Ti6In2O (P-3m1)

The starting structure is a calculated one from the Open Quantum Materials Database.

How was it computed?
The geometry is from r2SCAN (our DFT code, 500 eV cutoff) under symmetry constraints. Single-point runs followed with the hybrid HSE06 (our DFT code). Values from PBEsol (our DFT code) and the machine-learned potential MACE-MPA-0 follow a separate relaxation.

Computing times, on virtual CPUs of a shared AMD EPYC server
Method | k-points | One run
r2SCAN (our DFT code) | 6×6×7 | 38 s on 1 CPU
r2SCAN (VASP) | 6×6×7 | not given
PBEsol (our DFT code) | 6×6×7 | 23 s on 1 CPU
r2SCAN (our DFT code, second run) | 6×6×7 | 30 s on 1 CPU
HSE06 (our DFT code) | 6×6×7 | 56 s on 6 CPUs
MACE-MPA-0 | n/a | under 1 s on 1 CPU
PBEsol+DMFT (w2dynamics) | 8×6×6 | not given
One run is the wall time to compute the 9-atom cell from scratch, at fixed geometry with those k-points, plus any analysis of its bands, orbitals and charges, which differs between methods. DMFT's k-points and times are for primitive cells, which can have fewer atoms, and one run covers its bands and all the iterations of its loop.

HSE06 tends to make a metal's bands too wide and its moments too large, so a GGA is often nearer to measurement. The density of states is a broadened average over interpolated bands, and can be 20% or more from the value at the Fermi level itself.

Where are the atoms?
The crystal is trigonal (P-3m1). Its primitive cell in fractional coordinates:
a, b, c = 5.916, 5.916, 4.787 Å; α, β, γ = 90°, 90°, 60°
O 0 0 0
Ti 0.1651 0.1651 0.2642
Ti 0.8349 0.8349 0.7358
Ti 0.8349 0.3301 0.7358
Ti 0.1651 0.6699 0.2642
Ti 0.6699 0.1651 0.2642
Ti 0.3301 0.8349 0.7358
In 0.3333 0.3333 0.7597
In 0.6667 0.6667 0.2403

What is known of its stability?
At 0 K, PBEsol finds it unstable against strain.

What does the calculation predict?
Property | Method and value
Formation energy (eV/atom) | r2SCAN gives −0.844, PBEsol gives −0.814, MACE-MPA-0 gives −0.767
Volume per atom (Å³) | r2SCAN gives 16.12, PBEsol gives 15.71, MACE-MPA-0 gives 16.36
Density of states at E_F (states/eV per atom) | r2SCAN gives 0.92, HSE06 gives 0.60, PBEsol gives 1.11
Highest phonon at Γ (cm⁻¹) | PBEsol gives 477, MACE-MPA-0 gives 442

It has no band gap in r2SCAN, and the states at the Fermi level are mainly Ti d. It has none in HSE06 either. Dynamical mean-field theory (PBEsol+DMFT in w2dynamics; U = 4.6 eV and J = 0.57 eV on Ti d; a static U of 8 eV on O p) describes the paramagnet at 600 K. Such results depend on U and J, and some true Mott insulators stay metals. The paramagnet is a Fermi liquid. It has a mass enhancement of 1.4 and no large unscreened d moment.